Relaxed structures: MgPd2Ga

Films of MgPd2Ga with (110) faces were cut to different thicknesses. Each has the bulk's composition, and bare surfaces. The in-plane lattice was held at the bulk's, and all atoms relaxed.

The (110) surface of MgPd2Ga (Fm-3m), 4.4 Å film, relaxed in r2SCAN (VASP):
8
Lattice="4.3834 0 0 0 6.1991 0 0 0 15.1828" pbc="T T F"
Mg 2.192 3.1 6.234
Ga 2.192 0 6.522
Pd 0 1.431 6.668
Pd 0 4.768 6.668
Pd 2.192 1.669 8.515
Pd 2.192 4.53 8.515
Ga 0 3.1 8.661
Mg 0 0 8.948

The (110) surface of MgPd2Ga (Fm-3m), 4.4 Å film, relaxed in PBEsol (VASP):
8
Lattice="4.3656 0 0 0 6.1739 0 0 0 15.1828" pbc="T T F"
Mg 2.183 3.087 6.212
Ga 2.183 0 6.523
Pd 0 1.415 6.681
Pd 0 4.759 6.681
Pd 2.183 1.672 8.502
Pd 2.183 4.502 8.502
Ga 0 3.087 8.66
Mg 0 0 8.971

The (110) surface of MgPd2Ga (Fm-3m), 6.5 Å film, relaxed in r2SCAN (VASP):
12
Lattice="4.3834 0 0 0 6.1991 0 0 0 17.3657" pbc="T T F"
Mg 2.192 3.1 6.26
Ga 2.192 0 6.521
Pd 0 1.506 6.633
Pd 0 4.693 6.633
Mg 0 0 8.683
Pd 2.192 1.616 8.683
Ga 0 3.1 8.683
Pd 2.192 4.583 8.683
Pd 0 1.506 10.732
Pd 0 4.693 10.732
Ga 2.192 0 10.845
Mg 2.192 3.1 11.105

The (110) surface of MgPd2Ga (Fm-3m), 6.5 Å film, relaxed in PBEsol (VASP):
12
Lattice="4.3656 0 0 0 6.1739 0 0 0 17.3657" pbc="T T F"
Mg 2.183 3.087 6.245
Ga 2.183 0 6.532
Pd 0 1.5 6.64
Pd 0 4.674 6.64
Mg 0 0 8.683
Pd 2.183 1.617 8.683
Ga 0 3.087 8.683
Pd 2.183 4.557 8.683
Pd 0 1.5 10.726
Pd 0 4.674 10.726
Ga 2.183 0 10.833
Mg 2.183 3.087 11.121

The (110) surface of MgPd2Ga (Fm-3m), 8.7 Å film, relaxed in r2SCAN (VASP):
16
Lattice="4.3834 0 0 0 6.1991 0 0 0 19.5485" pbc="T T F"
Mg 2.192 3.1 6.301
Ga 2.192 0 6.443
Pd 0 1.466 6.63
Pd 0 4.733 6.63
Ga 0 3.1 8.616
Mg 0 0 8.746
Pd 2.192 1.549 8.694
Pd 2.192 4.651 8.694
Mg 2.192 3.1 10.802
Ga 2.192 0 10.933
Pd 0 1.551 10.855
Pd 0 4.648 10.855
Pd 2.192 1.634 12.918
Pd 2.192 4.565 12.918
Ga 0 3.1 13.106
Mg 0 0 13.248

The (110) surface of MgPd2Ga (Fm-3m), 8.7 Å film, relaxed in PBEsol (VASP):
16
Lattice="4.3656 0 0 0 6.1739 0 0 0 19.5485" pbc="T T F"
Mg 2.183 3.087 6.286
Ga 2.183 0 6.462
Pd 0 1.459 6.646
Pd 0 4.715 6.646
Ga 0 3.087 8.631
Pd 2.183 1.548 8.687
Pd 2.183 4.626 8.687
Mg 0 0 8.757
Mg 2.183 3.087 10.791
Ga 2.183 0 10.917
Pd 0 1.539 10.862
Pd 0 4.635 10.862
Pd 2.183 1.628 12.902
Pd 2.183 4.546 12.902
Ga 0 3.087 13.087
Mg 0 0 13.263
